Tetragonal TaFePtPd from first principles

TaFePtPd was derived from VFePtPd (I-4m2) by replacing V by Ta.

Method
Structure relaxed by r2SCAN in our DFT code. Relaxed separately: PBEsol (our DFT code) and the machine-learned potential PET-OMat-S.

Computing times, on virtual CPUs of a shared AMD EPYC server
Method | k-points | One run
r2SCAN (our DFT code) | 15×15×15 | 3.5 min on 1 CPU
PBEsol (our DFT code) | 15×15×15 | 2.1 min on 1 CPU
r2SCAN (our DFT code, second run) | 15×15×15 | 2.4 min on 1 CPU
mBEEF (VASP) | 15×15×15 | not given
PET-OMat-S | n/a | under 1 s on 1 CPU
PBEsol+DMFT (w2dynamics) | 16×16×16 | not given
One run is the wall time to compute the 4-atom cell from scratch, at fixed geometry with those k-points, plus any analysis of its bands, orbitals and charges, which differs between methods. DMFT's k-points and times are for primitive cells, which can have fewer atoms, and one run covers its bands and all the iterations of its loop.

r2SCAN tends to overstate a metal's moments. The density of states is a broadened average over interpolated bands, and can be 20% or more from the value at the Fermi level itself. Bulk TaFePtPd was computed with parallel spins. At its relaxed geometry under PBEsol, the lower of two antiparallel starts ends about 55 meV per magnetic atom higher, and no other order was tried. That test may not hold for r2SCAN, which finds much larger moments.

Structure
{"space_group": "I-4m2 (No. 119)", "abc_angstrom": [3.856, 3.856, 7.958], "angles": [90, 90, 90], "sites": [["Ta", "2a", 0, 0, 0], ["Fe", "2d", 0.5, 0, 0.25], ["Pd", "2b", 0, 0, 0.5], ["Pt", "2c", 0, 0.5, 0.25]]}

Properties
Property | r2SCAN | PBEsol | PET-OMat-S
Formation energy (eV/atom) | −0.356 | −0.374 | −0.367
Spin moment per atom (μB) | 0.52 | 0.46 | n/a
Volume per atom (Å³) | 14.79 | 14.34 | 14.94
Bulk modulus (GPa) | n/a | 243 | 140
Density of states at E_F (states/eV per atom) | 0.69 | 1.09 | n/a
Shear modulus (GPa) | n/a | 98 | 82

It has no band gap in r2SCAN. The hybrid HSE06 in our DFT code has no result, as its electronic state failed the program's own checks. Dynamical mean-field theory (PBEsol+DMFT in w2dynamics; U = 6.6 eV and J = 0.82 eV on Fe d; U = 5.1 eV and J = 0.7 eV on Pd d) describes the paramagnet at 600 K. Such results depend on U and J. The paramagnet is a metal whose quasiparticles are damped, so its mass enhancement is rough. It has a mass enhancement of 3.6 and unscreened d moments of up to 1.9 μB.

Stability
At 0 K, r2SCAN finds no imaginary vibration at the zone centre, though PET-OMat-S finds it unstable, with imaginary vibration in a supercell of 32 atoms (down to 64i cm⁻¹).